Relaxed structures: In4GaAs5

Films of In4GaAs5 with (11-20) faces were cut to different thicknesses. Each has the bulk's composition, and bare surfaces. Indices refer to the conventional cell of the ordered crystal (R3m). On the cubic axes of the simpler crystal in which Ga and In aren't told apart, (11-20) is of the type {110}. The in-plane lattice was held at the bulk's, and all atoms relaxed.

The (11-20) surface of In4GaAs5 (R3m), 4.2 Å film, relaxed in r2SCAN (VASP):
20
Lattice="17.5836 0.0008 0 -1.0328 7.3072 0 0 0 15.1248" pbc="T T F"
As 14.108 0.485 6.184
As 6.98 2.145 6.213
As -0.348 3.478 6.179
As 2.785 6.46 6.183
As 9.833 4.89 6.449
In 16.402 1.221 7.23
In 1.953 4.197 7.223
In 5.091 7.186 7.21
Ga 9.097 2.702 7.257
In 12.198 5.604 7.329
In 12.715 1.95 7.796
In 2.47 0.543 7.902
In 5.607 3.532 7.914
In 15.886 4.874 7.895
Ga 8.581 6.356 7.868
As 10.35 1.236 8.676
As 3.302 2.806 8.942
As 13.592 4.139 8.941
As 6.463 5.798 8.911
As -0.865 7.132 8.946

The (11-20) surface of In4GaAs5 (R3m), 6.4 Å film, relaxed in r2SCAN (VASP):
30
Lattice="17.5836 0.0008 0 -1.0328 7.3072 0 0 0 17.2497" pbc="T T F"
As 13.868 0.743 6.211
As 6.886 2.272 6.228
As 17.061 3.676 6.206
As 2.621 6.636 6.202
As 9.649 5.04 6.427
In 16.368 1.23 6.829
In 1.972 4.179 6.824
In 5.115 7.139 6.822
In 12.172 5.611 6.868
Ga 9.132 2.713 7.011
In 2.817 0.168 8.625
As 10.344 1.26 8.625
In 13.013 1.61 8.625
As 3.329 2.787 8.625
In 5.98 3.133 8.625
As 13.573 4.213 8.625
In 16.231 4.53 8.625
As 6.451 5.747 8.625
Ga 8.919 6.021 8.625
As -0.879 7.154 8.625
Ga 9.132 2.713 10.239
In 16.368 1.23 10.42
In 1.972 4.179 10.426
In 12.172 5.611 10.381
In 5.115 7.139 10.428
As 9.649 5.04 10.822
As 13.868 0.743 11.039
As 6.886 2.272 11.022
As 17.061 3.676 11.043
As 2.621 6.636 11.047

The (11-20) surface of In4GaAs5 (R3m), 8.5 Å film, relaxed in r2SCAN (VASP):
40
Lattice="17.5836 0.0008 0 -1.0328 7.3072 0 0 0 19.3745" pbc="T T F"
As 17.044 3.673 6.147
As 2.654 6.625 6.145
As 13.878 0.717 6.151
As 6.907 2.262 6.186
As 9.641 5.047 6.499
In 16.323 1.278 6.935
In 1.905 4.235 6.92
In 5.094 7.184 6.941
In 12.135 5.664 7.028
Ga 9.085 2.742 7.139
In 2.742 0.263 8.438
In 12.938 1.689 8.438
In 5.871 3.223 8.437
In 16.139 4.619 8.455
Ga 8.855 6.102 8.595
As 10.306 1.311 8.701
As 3.254 2.85 8.675
As 13.52 4.253 8.719
As 6.408 5.793 8.715
As -0.915 7.204 8.676
As 14.036 0.599 10.655
As 6.924 2.14 10.659
As -0.399 3.55 10.699
As 9.79 4.965 10.673
As 2.738 6.503 10.699
Ga 9.371 2.449 10.78
In 16.655 0.965 10.919
In 2.226 3.916 10.937
In 12.422 5.343 10.936
In 5.354 6.876 10.938
Ga 8.568 6.396 12.236
In 12.651 2.011 12.346
In 5.611 3.53 12.433
In 15.806 4.931 12.44
In 2.421 0.582 12.454
As 10.157 1.393 12.875
As 17.561 0.019 13.228
As 3.17 2.972 13.23
As 13.362 4.371 13.223
As 6.39 5.916 13.189
